Relaxed structures: CoNi2Si6

Films of CoNi2Si6 with (10-10) faces were cut to different thicknesses. Each has the bulk's composition, and bare surfaces. Indices refer to the conventional cell of the ordered crystal (P-3m1). On the cubic axes of the simpler crystal in which Co and Ni aren't told apart, (10-10) is of the type {211}. The in-plane lattice was held at the bulk's, and all atoms relaxed.

The (10-10) surface of CoNi2Si6 (P-3m1), 6.6 Å film, relaxed in PBE (VASP):
18
Lattice="3.8203 0 0 0 9.3331 0 0 0 18.5139" pbc="T T F"
Ni 0 3.131 6.548
Si 0 5.477 6.569
Si 0 0.781 6.67
Si 1.91 2.258 7.515
Si 1.91 6.956 7.473
Co 1.91 9.264 7.628
Si 0 3.902 8.664
Si 0 8.553 8.745
Ni 0 6.217 8.813
Ni 1.91 3.116 9.701
Si 1.91 0.781 9.769
Si 1.91 5.432 9.85
Co 0 0.069 10.885
Si 0 2.377 11.041
Si 0 7.075 10.999
Si 1.91 8.552 11.843
Si 1.91 3.856 11.945
Ni 1.91 6.202 11.966

The (10-10) surface of CoNi2Si6 (P-3m1), 9.9 Å film, relaxed in PBE (VASP):
27
Lattice="3.8203 0 0 0 9.3331 0 0 0 21.8223" pbc="T T F"
Si 0 5.417 6.544
Ni 0 3.084 6.572
Si 0 0.738 6.666
Si 1.91 6.919 7.444
Si 1.91 2.232 7.538
Co 1.91 9.235 7.619
Si 0 3.879 8.669
Si 0 8.524 8.719
Ni 0 6.185 8.783
Si 1.91 0.71 9.762
Ni 1.91 3.089 9.765
Si 1.91 5.449 9.85
Co 0 0 10.911
Si 0 2.284 10.882
Si 0 7.049 10.94
Si 1.91 3.884 11.972
Ni 1.91 6.244 12.057
Si 1.91 8.624 12.06
Ni 0 3.148 13.039
Si 0 0.81 13.103
Si 0 5.454 13.154
Co 1.91 0.099 14.203
Si 1.91 7.101 14.284
Si 1.91 2.414 14.378
Si 0 8.595 15.156
Si 0 3.916 15.278
Ni 0 6.249 15.251

The (10-10) surface of CoNi2Si6 (P-3m1), 13.2 Å film, relaxed in PBE (VASP):
36
Lattice="3.8203 0 0 0 9.3331 0 0 0 25.1306" pbc="T T F"
Ni 0 3.1 6.589
Si 0 5.431 6.556
Si 0 0.756 6.673
Si 1.91 6.922 7.438
Si 1.91 2.236 7.537
Co 1.91 9.24 7.631
Si 0 3.871 8.691
Si 0 8.513 8.705
Ni 0 6.177 8.803
Si 1.91 0.7 9.772
Ni 1.91 3.073 9.784
Si 1.91 5.428 9.84
Si 0 2.27 10.881
Si 0 7.035 10.945
Co 0 9.325 10.912
Si 1.91 3.873 11.976
Si 1.91 8.587 12.02
Ni 1.91 6.211 12.055
Si 0 0.746 13.111
Ni 0 3.122 13.075
Si 0 5.461 13.155
Co 1.91 0.008 14.219
Si 1.91 2.298 14.185
Si 1.91 7.063 14.25
Si 0 3.905 15.291
Ni 0 6.26 15.346
Si 0 8.633 15.359
Ni 1.91 3.156 16.327
Si 1.91 0.82 16.425
Si 1.91 5.462 16.44
Co 0 0.093 17.499
Si 0 7.097 17.594
Si 0 2.411 17.692
Ni 1.91 6.233 18.542
Si 1.91 8.578 18.457
Si 1.91 3.902 18.575
